Computed properties of Al2B2N3Sb (P3m1)

Al2B2N3Sb was modelled from Ga2B2N3P (P3m1; itself made from BN by substitution) by replacing Ga by Al, then replacing P by Sb.

VASP relaxed the cell in PBEsol, with PBE PAW potentials (B, N, Al, Sb), a 520 eV cutoff, Gaussian smearing of 0.1 eV. A copy was also relaxed with the machine-learned potential PET-OMat-S.

Computing times, on virtual CPUs of a shared server
Method | k-points | One run
PBEsol (VASP) | 15×15×4 | 2.1 min on 1 CPU
LAK (VASP) | 15×15×4 | 5.5 min on 2 CPUs
PET-OMat-S | n/a | under 1 s on 1 CPU
One run is the wall time to compute the 8-atom cell from scratch, at fixed geometry with those k-points, plus any analysis of its bands, orbitals and charges, which differs between methods.

A machine-learned potential finds that this structure, once disturbed, distorts and gains at least 180 meV per atom. The density of states is a broadened average over interpolated bands, and can be 20% or more from the value at the Fermi level itself.

The crystal is trigonal, P3m1 (No. 156), with a = 3.119 Å, c = 10.524 Å. Its sites are B 1c (2/3, 1/3, 0.4361), 1c (2/3, 1/3, 0.0056); N 1c (2/3, 1/3, 0.2922), 1b (1/3, 2/3, 0.0543), 1c (2/3, 1/3, 0.8630); Sb 1b (1/3, 2/3, 0.5565); Al 1b (1/3, 2/3, 0.2344), 1b (1/3, 2/3, 0.8080).

At 0 K, PET-OMat-S finds it unstable against strain.

Formation energy (eV/atom): PBEsol gives −0.448, PET-OMat-S gives −0.387
Volume per atom (Å³): PBEsol gives 11.08, PET-OMat-S gives 11.40
Density of states at E_F (states/eV per atom): PBEsol gives 0.20

It has no band gap in PBEsol.